Relaxed structures: Fe3Ga3N4Cl4

Biaxial strain was applied to Fe3Ga3N4Cl4 in the (001) plane. Positive strain is tensile. Indices refer to the conventional cell of the ordered crystal (Imm2). On the tetragonal axes of the simpler crystal in which Fe and Ga aren't told apart, (001) is of the type {001}. The atoms and the rest of the lattice relaxed, so that the only stress is the imposed one.

Fe3Ga3N4Cl4 (Imm2), +0.8% biaxial strain in the (001) plane, spin-polarized, relaxed in PBEsol (VASP):
{"group": "Imm2", "cell": {"a": 6.447, "b": 6.53, "c": 9.645}, "sites": [["Cl", "4c", 0.2411, 0.5, 0.111], ["Cl", "4d", 0, 0.2402, 0.8552], ["Fe", "2b", 0, 0.5, 0.688], ["Fe", "4c", 0.1851, 0.5, 0.434], ["Ga", "2a", 0, 0, 0.4388], ["Ga", "4d", 0, 0.2045, 0.171], ["N", "4c", 0.2174, 0, 0.1242], ["N", "4d", 0, 0.2692, 0.3663]]}

Fe3Ga3N4Cl4 (Imm2), +1.6% biaxial strain in the (001) plane, spin-polarized, relaxed in PBEsol (VASP):
{"group": "Imm2", "cell": {"a": 6.498, "b": 6.582, "c": 9.553}, "sites": [["Cl", "4c", 0.2397, 0.5, 0.1114], ["Cl", "4d", 0, 0.2397, 0.8552], ["Fe", "2b", 0, 0.5, 0.6891], ["Fe", "4c", 0.1837, 0.5, 0.4326], ["Ga", "2a", 0, 0, 0.44], ["Ga", "4d", 0, 0.2028, 0.1699], ["N", "4c", 0.2176, 0, 0.1244], ["N", "4d", 0, 0.2684, 0.367]]}

Fe3Ga3N4Cl4 (Imm2), +2.4% biaxial strain in the (001) plane, spin-polarized, relaxed in PBEsol (VASP):
{"group": "Imm2", "cell": {"a": 6.549, "b": 6.634, "c": 9.457}, "sites": [["Cl", "4c", 0.2384, 0.5, 0.112], ["Cl", "4d", 0, 0.2392, 0.8554], ["Fe", "2b", 0, 0.5, 0.6902], ["Fe", "4c", 0.1823, 0.5, 0.4312], ["Ga", "2a", 0, 0, 0.4412], ["Ga", "4d", 0, 0.2011, 0.1686], ["N", "4c", 0.2179, 0, 0.1245], ["N", "4d", 0, 0.2677, 0.3676]]}

Fe3Ga3N4Cl4 (Imm2), +2.4% biaxial strain in the (001) plane, other dimensions held, spin-polarized, relaxed in PBEsol (VASP):
{"group": "Imm2", "cell": {"a": 6.549, "b": 6.634, "c": 9.734}, "sites": [["Cl", "4c", 0.2373, 0.5, 0.1082], ["Cl", "4d", 0, 0.239, 0.8508], ["Fe", "2b", 0, 0.5, 0.6893], ["Fe", "4c", 0.1826, 0.5, 0.435], ["Ga", "2a", 0, 0, 0.4411], ["Ga", "4d", 0, 0.2011, 0.1735], ["N", "4c", 0.217, 0, 0.1244], ["N", "4d", 0, 0.2682, 0.3678]]}
